Monoclinic HfZrSn2S8 from first principles

The starting structure is that of SnS2 (Fd-3m), with 1/4 of the Sn replaced by Zr and 1/4 of the Sn replaced by Hf in one ordered arrangement.

We optimised the atoms and lattice with plane-wave r2SCAN in VASP, keeping the symmetry. We then ran the hybrid HSE06@PBE (GPAW) on the result. For comparison we relaxed it with PBE (VASP).

Computing times, on virtual CPUs of a shared server
Method | k-points | One run
r2SCAN (VASP) | 5×5×5 | not given
r2SCAN (GPAW) | 5×5×5 | 11 min on 8 CPUs
PBE (VASP) | 5×5×5 | not given
GLLB-SC (GPAW) | 5×5×5 | 2.9 min on 4 CPUs
HSE06@PBE (GPAW) | 3×3×3 | 5.4 min on 4 CPUs
One run is the wall time to compute the 12-atom cell from scratch, at fixed geometry with those k-points, plus any analysis of its bands, orbitals and charges, which differs between methods.

The HSE06@PBE k-mesh misses a band edge, which was reached by a step of 0.10 eV along the r2SCAN bands. The formation energy's elemental references include the S8 molecule.

Band gap (eV): r2SCAN gives 0.72, HSE06@PBE gives 1.18, PBE gives 0.32
Formation energy (eV/atom): r2SCAN gives −1.094, PBE gives −0.900
Volume per atom (Å³): r2SCAN gives 23.69, PBE gives 24.25
Harmonic-mean electron mass (m_e): r2SCAN gives 0.254, PBE gives 0.196

In r2SCAN the gap is nearly direct; the valence edge is mainly S p.

At 0 K, the machine-learned potential MACE-MPA-0+D3(BJ) finds no imaginary vibration at the zone centre.

The crystal is monoclinic (C2/m). Its primitive cell in extended XYZ format, in Å:
12
Lattice="-3.672 -3.6325 5.2711 3.672 -3.6325 5.2711 0 7.3395 0.0053" pbc="T T T"
S 0 -0.034 2.655
S -1.776 -1.817 5.256
S 1.776 -1.817 5.256
S 0 3.74 2.689
S 0 0.109 7.892
S 1.776 1.891 5.292
S -1.776 1.891 5.292
S 0 -3.666 7.859
Zr 0 0.037 5.274
Sn 1.836 -1.816 2.636
Sn -1.836 -1.816 2.636
Hf 0 -3.632 5.271